Crystal record: Ba3Ti4V2O15 (C2)

The starting structure is that of BaTi2O5 (C2), with the Ti on one of its sites replaced by V.

VASP relaxed the atoms and the lattice in PBE+U, with PBE PAW potentials (O, Ti_pv, V_pv, Ba_sv_GW), a 520 eV cutoff, Gaussian smearing of 0.05 eV, U = 3.25 eV on V d and 6×6×3 k-points along the computed cell's own vectors. r2SCAN was run once at that geometry, with no U, from the same starting spins. The spins are collinear and spin–orbit coupling is left out, so no moment has an orbital part. An atom's moment is the part within a sphere round it, so the atoms' moments needn't add up to the cell's. In a test, such moments on V to Ni lay typically 0.2 to 0.4 μB from measured ordered moments. In a test, a search of spin orders like the one below ended with antiparallel spins for three in four known antiferromagnets, and with parallel ones for seven in eight ferromagnets.

Computing times, on virtual CPUs of a shared server
Method | k-points | Work | Runs | Total CPU time
PBE+U (VASP) | 6×6×3 | 1 cell of 24 atoms, relaxed | 3 | 4.9 h
r2SCAN (VASP) | 6×6×3 | 1 cell of 24 atoms, fixed geometry | 1 | 3 h
A total includes any relaxation, mostly from another method's geometry, and further runs for band edges, spin states, other properties or references, whose cells and meshes can differ.

The PBE+U formation energy is against the pure elements, each relaxed by the same method but with no U on V. It includes the fitted corrections of Wang et al. (2021) that the Materials Project uses: −0.687 eV for each O and −1.700 eV for each V. In a test on known compounds, such values lay typically 0.05 eV per atom from measured enthalpies, and over 0.18 in one case of ten. It doesn't show whether the crystal is stable against other compounds.

The crystal is monoclinic (C2). Its 24-atom cell in fractional coordinates:
a, b, c = 3.974, 8.627, 9.692 Å; α, β, γ = 102.1°, 90°, 103.31°
O 0.2149 0.4168 0.8801
O 0.7466 0.471 0.4031
O 0.3311 0.641 0.337
O 0.1597 0.301 0.1873
O 0.0146 0 0
O 0.6901 0.359 0.663
O 0.8588 0.699 0.8127
O 0.7981 0.5832 0.1199
O 0.5528 0.0619 0.2067
O 0.9589 0.8854 0.2991
O 0.4909 0.9381 0.7933
O 0.1183 0.2189 0.4257
O 0.2756 0.529 0.5969
O 0.8994 0.7811 0.5743
O 0.0735 0.1146 0.7009
Ti 0.0152 0.0788 0.2057
Ti 0.1773 0.335 0.6995
Ti 0.8423 0.665 0.3005
Ti 0.9364 0.9212 0.7943
V 0.2197 0.4155 0.3813
V 0.8041 0.5845 0.6187
Ba 0.3674 0.734 0.0066
Ba 0.6334 0.266 0.9934
Ba 0.5064 0 0.5

Spin moments in μB, in the same order of atoms:
PBE+U: 0.00 0.00 −0.02 0.01 0.00 −0.02 0.01 0.00 0.00 0.00 0.00 −0.06 0.00 −0.06 0.00 0.01 0.00 0.00 0.01 1.02 1.02 0.00 0.00 0.00
r2SCAN: 0.00 0.00 −0.02 0.02 0.00 −0.02 0.02 0.00 0.00 0.00 0.00 −0.07 0.00 −0.07 0.00 0.01 0.00 0.00 0.01 1.00 1.00 0.00 0.00 0.00

Property | Method and value
Net spin moment of the 24-atom cell | PBE+U gives 2.00 μB, r2SCAN gives 2.00 μB
Formation energy | PBE+U gives −3.276 eV/atom
Volume | PBE+U gives 13.16 Å³ per atom

In PBE+U the state given has parallel spins, and a gap at the computed k-points. Its spins started with sizes of 0.6 μB on Ti and 3 μB on V. The crystal was first relaxed from a start with parallel spins, and one other pattern of signs was then tried at that geometry. The first state is the one given. The other had antiparallel spins that cancel, and lay 2 meV per atom of V above it. So small a difference leaves the true order open. The relaxation kept the symmetry of the atoms and their starting spins. Any distortions of under 0.02 Å were then averaged out.